Rb2VSe5 (C2)

The starting structure is a calculated one from the Alexandria database (agm003470197).

We optimised the atoms and lattice with plane-wave r2SCAN in our DFT code, keeping the symmetry. For comparison we relaxed it with the hybrid HSE06 (our DFT code), PBEsol (our DFT code) and the machine-learned potential MACE-MPA-0.

Computing times, on virtual CPUs of a shared AMD EPYC server
Method | k-points | One run
r2SCAN (our DFT code) | 7×7×8 | 2.7 min on 6 CPUs
r2SCAN (VASP) | 7×7×8 | not given
PBEsol (our DFT code) | 7×7×8 | 2.5 min on 2 CPUs
r2SCAN+rVV10 (our DFT code) | 7×7×8 | 97 s on 4 CPUs
HSE06 (our DFT code) | 7×7×8 | 3.3 min on 16 CPUs
HISS (our DFT code) | 4×4×5 | 84 s on 6 CPUs
MACE-MPA-0 | n/a | under 1 s on 1 CPU
PBEsol+DMFT (w2dynamics) | 8×6×6 | not given
One run is the wall time to compute the 8-atom cell from scratch, at fixed geometry with those k-points, plus any analysis of its bands, orbitals and charges, which differs between methods. DMFT's k-points and times are for primitive cells, which can have fewer atoms, and one run covers its bands and all the iterations of its loop.

The density of states is a broadened average over interpolated bands, and can be 20% or more from the value at the Fermi level itself. Bulk Rb2VSe5 was computed with parallel spins. At its relaxed geometry under PBEsol, the lower of two antiparallel starts ends about 15 meV per magnetic atom lower, so the moment, gap and stability given are not the ground state's. That test may not hold for r2SCAN, which finds much larger moments.

Property | r2SCAN | HSE06 | PBEsol | MACE-MPA-0
Band gap (eV) | 0.38 | 0.99 | 0.00 | n/a
Formation energy (eV/atom) | −0.922 | −0.904 | −0.738 | −0.778
Spin moment per atom (μB) | 0.12 | 0.12 | 0.09 | n/a
Volume per atom (Å³) | 33.31 | 33.89 | 32.02 | 33.72
Bulk modulus (GPa) | n/a | n/a | n/a | 13
Density of states at E_F (states/eV per atom) | n/a | n/a | 0.29 | n/a

In r2SCAN the valence edge is mainly Se p; the conduction edge is mainly Se p and V d. Dynamical mean-field theory (PBEsol+DMFT in w2dynamics; U = 4.9 eV and J = 0.64 eV on V d; a static U of 3 eV on Se p) describes the paramagnet at 600 K. Such results depend on U and J, and a gap is typically 0.6 eV off. The paramagnet is an insulator, whose states are 73% V d just below the gap and 60% just above. It has a gap of about 0.3 eV and unscreened d moments of up to 1.1 μB.

At 0 K, MACE-MPA-0 finds a vibration that is very soft or unstable.

data_Rb2VSe5
_symmetry_space_group_name_H-M 'C2'
_symmetry_Int_Tables_number 5
_cell_length_a 15.329
_cell_length_b 7.016
_cell_length_c 5.182
_cell_angle_alpha 90
_cell_angle_beta 107.01
_cell_angle_gamma 90
loop_
_atom_site_label
_atom_site_fract_x
_atom_site_fract_y
_atom_site_fract_z
V1 0 0.3856 0
Se1 0 0.0638 0
Se2 0.1143 0.5502 0.3643
Se3 0.1318 0.4685 0.8319
Rb1 0.3445 0.4988 0.3512